Relaxed structures: Cs2SnClI5

Hydrostatic pressure was applied to Cs2SnClI5. The atoms and the lattice relaxed at each pressure.

Cs2SnClI5 (I4mm), at 1 GPa, relaxed in PBE (VASP):
{"group": "I4mm", "cell": {"a": 8.176, "c": 11.411}, "sites": [["Cl", "2a", 0, 0, 0.2238], ["Cs", "4b", 0, 0.5, 0.2526], ["I", "2a", 0, 0, 0.7513], ["I", "8c", 0.2494, 0.2494, 0.0037], ["Sn", "2a", 0, 0, 0.005]]}

Cs2SnClI5 (I4mm), at 2 GPa, relaxed in PBE (VASP):
{"group": "I4mm", "cell": {"a": 7.998, "c": 11.185}, "sites": [["Cl", "2a", 0, 0, 0.2291], ["Cs", "4b", 0, 0.5, 0.2524], ["I", "2a", 0, 0, 0.7482], ["I", "8c", 0.2463, 0.2463, 0.5031], ["Sn", "2a", 0, 0, 0.0056]]}

Cs2SnClI5 (I4mm), at 4 GPa, relaxed in PBE (VASP):
{"group": "I4mm", "cell": {"a": 7.798, "c": 10.827}, "sites": [["Cl", "2a", 0, 0, 0.2373], ["Cs", "4b", 0, 0.5, 0.2517], ["I", "2a", 0, 0, 0.7445], ["I", "8c", 0.2425, 0.2425, 0.502], ["Sn", "2a", 0, 0, 0.0071]]}
